Relaxed structures: LiZr4N4Cl4

Biaxial strain was applied to LiZr4N4Cl4 in the (0001) plane. Positive strain is tensile. Indices refer to the conventional cell of the ordered crystal (R-3m). The atoms and the rest of the lattice relaxed, so that the only stress is the imposed one.

LiZr4N4Cl4 (R-3m), relaxed in PBE+D3(BJ) (VASP):
{"group": "R-3m", "cell": {"a": 3.637, "c": 56.144}, "sites": [["Cl", "6c", 0, 0, 0.1931], ["Cl", "6c", 0, 0, 0.3083], ["Li", "3a", 0, 0, 0], ["N", "6c", 0, 0, 0.0687], ["N", "6c", 0, 0, 0.4346], ["Zr", "6c", 0, 0, 0.1084], ["Zr", "6c", 0, 0, 0.3977]]}

LiZr4N4Cl4 (R-3m), -1.5% biaxial strain in the (0001) plane, relaxed in PBE+D3(BJ) (VASP):
{"group": "R-3m", "cell": {"a": 3.583, "c": 56.732}, "sites": [["Cl", "6c", 0, 0, 0.1929], ["Cl", "6c", 0, 0, 0.3083], ["Li", "3a", 0, 0, 0], ["N", "6c", 0, 0, 0.0687], ["N", "6c", 0, 0, 0.4344], ["Zr", "6c", 0, 0, 0.1085], ["Zr", "6c", 0, 0, 0.3976]]}

LiZr4N4Cl4 (R-3m), -0.75% biaxial strain in the (0001) plane, relaxed in PBE+D3(BJ) (VASP):
{"group": "R-3m", "cell": {"a": 3.61, "c": 56.434}, "sites": [["Cl", "6c", 0, 0, 0.193], ["Cl", "6c", 0, 0, 0.3083], ["Li", "3a", 0, 0, 0], ["N", "6c", 0, 0, 0.0687], ["N", "6c", 0, 0, 0.4345], ["Zr", "6c", 0, 0, 0.1084], ["Zr", "6c", 0, 0, 0.3977]]}

LiZr4N4Cl4 (R-3m), +0.75% biaxial strain in the (0001) plane, relaxed in PBE+D3(BJ) (VASP):
{"group": "R-3m", "cell": {"a": 3.664, "c": 55.846}, "sites": [["Cl", "6c", 0, 0, 0.1931], ["Cl", "6c", 0, 0, 0.3083], ["Li", "3a", 0, 0, 0], ["N", "6c", 0, 0, 0.0687], ["N", "6c", 0, 0, 0.4347], ["Zr", "6c", 0, 0, 0.1083], ["Zr", "6c", 0, 0, 0.3978]]}

LiZr4N4Cl4 (R-3m), +1.5% biaxial strain in the (0001) plane, relaxed in PBE+D3(BJ) (VASP):
{"group": "R-3m", "cell": {"a": 3.692, "c": 55.552}, "sites": [["Cl", "6c", 0, 0, 0.1932], ["Cl", "6c", 0, 0, 0.3083], ["Li", "3a", 0, 0, 0], ["N", "6c", 0, 0, 0.0687], ["N", "6c", 0, 0, 0.4348], ["Zr", "6c", 0, 0, 0.1083], ["Zr", "6c", 0, 0, 0.3979]]}

LiZr4N4Cl4 (R-3m), +1.5% biaxial strain in the (0001) plane, other dimensions held, relaxed in PBE+D3(BJ) (VASP):
{"group": "R-3m", "cell": {"a": 3.692, "c": 56.144}, "sites": [["Cl", "6c", 0, 0, 0.1941], ["Cl", "6c", 0, 0, 0.3083], ["Li", "3a", 0, 0, 0], ["N", "6c", 0, 0, 0.0684], ["N", "6c", 0, 0, 0.4342], ["Zr", "6c", 0, 0, 0.1077], ["Zr", "6c", 0, 0, 0.3976]]}
